Er10NiAl3 (P63/mmc)

The starting structure is that of Y10RuAl3 (P63/mmc), with Y replaced by Er, and Ru replaced by Ni.

VASP relaxed the atoms and the lattice in PBE, with PBE PAW potentials (Al, Ni_pv, Er_3), a 520 eV cutoff, Gaussian smearing of 0.1 eV and 3×3×3 k-points along the computed cell's own vectors. The spins are collinear and spin–orbit coupling is left out, so no moment has an orbital part. An atom's moment is the part within a sphere round it, so the atoms' moments needn't add up to the cell's.

Computing times, on virtual CPUs of a shared Intel Xeon server
Method | k-points | Work | Runs | Total CPU time
PBE (VASP) | 3×3×3 | 1 cell of 28 atoms, relaxed | 3 | 3.8 h
A total includes any relaxation, mostly from another method's geometry, and further runs for band edges, spin states, other properties or references, whose cells and meshes can differ.

The 4f electrons of Er are frozen in the core, as in Er³⁺, so no computed moment includes theirs. By Hund's rules the free ion has 9 μB, from spin and orbit together, and a crystal's field can lower that. The PBE formation energy is against the pure elements, each relaxed by the same method, and has no fitted corrections. In a test on known compounds, such values lay typically 0.05 eV per atom from measured enthalpies, and over 0.18 in one case of ten. It doesn't show whether the crystal is stable against other compounds.

The crystal is hexagonal, P63/mmc (No. 194), with a = 9.384 Å, c = 9.517 Å. These and the sites are of the conventional cell, and the computed one has 28 atoms.

Element | Site | Position | Spin moment in PBE, without the 4f electrons of Er (μB)
Al | 6h | 0.2220, 0.1110, 1/4 | 0.00
Ni | 2c | 1/3, 2/3, 1/4 | 0.00
Er | 12k | 0.2079, 0.4158, 0.0616 | 0.00
Er | 6h | 0.5433, 0.0865, 1/4 | 0.00
Er | 2a | 0, 0, 0 | 0.00

Property | Method and value
Net spin moment of the 28-atom cell, without the 4f electrons of Er | PBE gives 0.00 μB
Formation energy | PBE gives −0.283 eV/atom
Volume | PBE gives 25.92 Å³ per atom

In PBE the state given has no atom with a moment of 0.1 μB or more, and no gap or one of under 0.1 eV. Its spins started with sizes of 1.5 μB on Ni. The crystal was first relaxed from a start with parallel spins, and one other pattern of signs was then tried at that geometry. That ended with much the same moments as the first. An order that wasn't tried may lie lower. The relaxation kept the symmetry of the atoms and their starting spins. Any distortions of under 0.02 Å were then averaged out.